Ni5PtCu4Ga2 (C2/m)

This crystal was built from Ni3Cu2Ga (Cmmm) by replacing 16.7% of the Ni by Pt in an ordered pattern.

The DFT code relaxed the cell in r2SCAN, with the DFT code's soft PAW datasets, plane waves to 500 eV, Gaussian smearing of 0.1 eV. A copy was also relaxed with the hybrid HSE06 and PBEsol.

Computing times, on virtual CPUs of a shared AMD EPYC server
Method | k-points | One run
r2SCAN | 7×7×6 | 2.1 min on 1 CPU
PBEsol | 7×7×6 | 1.7 min on 1 CPU
r2SCAN (second run) | 7×7×6 | 1.9 min on 1 CPU
HSE06 | 7×7×6 | 66 s on 12 CPUs
HSEsol | 7×7×6 | 75 s on 12 CPUs
PBEsol+DMFT (w2dynamics) | 8×8×6 | not given
One run is the wall time to compute the 12-atom cell from scratch, at fixed geometry with those k-points, plus any analysis of its bands, orbitals and charges, which differs between methods. DMFT's k-points and times are for primitive cells, which can have fewer atoms, and one run covers its bands and all the iterations of its loop.

The properties listed below are for a state with no moment on Ni. HSE06 tends to make a metal's bands too wide and its moments too large, so a GGA is often nearer to measurement. The density of states is a broadened average over interpolated bands, and can be 20% or more from the value at the Fermi level itself.

{"space_group": "C2/m (No. 12)", "abc_angstrom": [7.468, 6.845, 5.799], "angles": [90, 108.73, 90], "sites": [["Pt", "2a", 0, 0, 0], ["Ni", "2b", 0, 0.5, 0], ["Ni", "4i", 0.1685, 0, 0.6623], ["Ni", "4i", 0.3371, 0, 0.3346], ["Cu", "8j", 0.0866, 0.2558, 0.3456], ["Ga", "4e", 0.25, 0.25, 0]]}

Property | Method and value
Formation energy (eV/atom) | r2SCAN gives −0.167, HSE06 gives −0.173, PBEsol gives −0.197
Volume per atom (Å³) | r2SCAN gives 11.70, HSE06 gives 11.88, PBEsol gives 11.59
Bulk modulus (GPa) | PBEsol gives 197
Density of states within 0.4 eV of E_F (states/eV per atom) | r2SCAN gives 0.64, HSE06 gives 0.29, PBEsol gives 0.71
Shear modulus (GPa) | PBEsol gives 66
Debye temperature from elasticity (K) | PBEsol gives 371

It has no band gap in r2SCAN, and the states at the Fermi level are mainly Ni d. It has none in HSE06 or HSEsol either. Dynamical mean-field theory (PBEsol+DMFT in w2dynamics; U = 8.5 eV and J = 0.93 eV on Ni d) describes the paramagnet at 600 K. Such results depend on U and J. The paramagnet is a Fermi liquid. It has a mass enhancement of 1.4 and no large unscreened d moment.

At 0 K, r2SCAN finds no imaginary vibration at the zone centre. Its r2SCAN energy of mixing from Ni3Cu2Ga and Pt3Cu2Ga in the Cmmm structure is +21 meV/atom.